Relaxed structures: Zn

Films of Zn with (0001) faces were cut to different thicknesses. Each has the bulk's composition, and bare surfaces. The in-plane lattice was held at the bulk's, and all atoms relaxed.

The (0001) surface of Zn (P63/mmc), 7.0 Å film, relaxed in PBEsol (GPAW):
3
Lattice="2.6353 0 0 -1.3176 2.2822 0 0 0 17.6343" pbc="T T F"
Zn 1.318 0.761 6.408
Zn 0 1.521 8.817
Zn 1.318 0.761 11.226

The (0001) surface of Zn (P63/mmc), 11.6 Å film, relaxed in PBEsol (GPAW):
5
Lattice="2.6353 0 0 -1.3176 2.2822 0 0 0 22.2687" pbc="T T F"
Zn 1.318 0.761 6.525
Zn 0 1.521 8.877
Zn 1.318 0.761 11.134
Zn 0 1.521 13.392
Zn 1.318 0.761 15.744

The (0001) surface of Zn (P63/mmc), 16.2 Å film, relaxed in PBEsol (GPAW):
7
Lattice="2.6353 0 0 -1.3176 2.2822 0 0 0 26.903" pbc="T T F"
Zn 1.318 0.761 6.478
Zn 0 1.521 8.847
Zn 1.318 0.761 11.144
Zn 0 1.521 13.452
Zn 1.318 0.761 15.759
Zn 0 1.521 18.056
Zn 1.318 0.761 20.425

The (0001) surface of Zn (P63/mmc), 20.9 Å film, relaxed in PBEsol (GPAW):
9
Lattice="2.6353 0 0 -1.3176 2.2822 0 0 0 31.5374" pbc="T T F"
Zn 1.318 0.761 6.394
Zn 0 1.521 8.785
Zn 1.318 0.761 11.096
Zn 0 1.521 13.414
Zn 1.318 0.761 15.769
Zn 0 1.521 18.124
Zn 1.318 0.761 20.441
Zn 0 1.521 22.753
Zn 1.318 0.761 25.144
